Computed properties of PdSiS4 (P2/m)

PdSiS4 was built from PdSnS4 (P2/m) by replacing Sn by Si.

VASP relaxed the cell in rev-vdW-DF2, with PBE PAW potentials (Si, S, Pd), a 500 eV cutoff, Gaussian smearing of 0.1 eV. That geometry also served for the hybrid HSE06+D3(BJ) (VASP) and r2SCAN+D3(BJ) (GPAW).

Computing times, on virtual CPUs of a shared AMD EPYC server
Method | k-points | One run
rev-vdW-DF2 (VASP) | 6×11×8 | not given
r2SCAN+D3(BJ) (GPAW) | 6×11×8 | 6.4 min on 8 CPUs
HSE06+D3(BJ) (VASP) | 6×10×6 | not given
RPA@r2SCAN (VASP) | n/a | not given
PBEsol+DMFT (w2dynamics) | 10×6×6 | not given
One run is the wall time to compute the 6-atom cell from scratch, at fixed geometry with those k-points, plus any analysis of its bands, orbitals and charges, which differs between methods. HSE06+D3(BJ) (VASP) takes its exact exchange from every second k-point along each axis. The RPA's time for a cell covers about twenty starts of its program, on the primitive cell and several k-meshes, which count as one run. DMFT's k-points and times are for primitive cells, which can have fewer atoms, and one run covers its bands and all the iterations of its loop.

The formation energy's elemental references include the S8 molecule.

Property | Method and value
Band gap (eV) | rev-vdW-DF2 gives 0.22, HSE06+D3(BJ) gives 0.80, r2SCAN+D3(BJ) gives 0.37
Formation energy (eV/atom) | rev-vdW-DF2 gives −0.550
Volume per atom (Å³) | rev-vdW-DF2 gives 18.40

Local-orbital LDA in the program SIESTA disagrees on the formation energy, giving −0.690 eV/atom. Dynamical mean-field theory (PBEsol+DMFT in w2dynamics; U = 5.1 eV and J = 0.7 eV on Pd d; a static U of 3 eV on S p) describes the paramagnet at 600 K. Such results depend on U and J, and a gap is typically 0.6 eV off. The paramagnet is an insulator, whose states are 2% Pd d just below the gap and 28% just above. It has a gap of about 0.3 eV and no large unscreened d moment.

The RPA's numerical error is about 5 meV per atom in a crystal with a clear gap and 15 in one without, or at times three times that, so it doesn't resolve smaller differences. In RPA@r2SCAN (VASP), at the rev-vdW-DF2 geometry and so with some strain energy, this crystal's formation energy from the elements is −0.567 eV/atom.

{"space_group": "P2/m (No. 10)", "abc_angstrom": [5.527, 3.385, 5.902], "angles": [90, 91.68, 90], "sites": [["S", "2m", 0.2377, 0, 0.3456], ["S", "2n", 0.7669, 0.5, 0.1743], ["Pd", "1a", 0, 0, 0], ["Si", "1f", 0, 0.5, 0.5]]}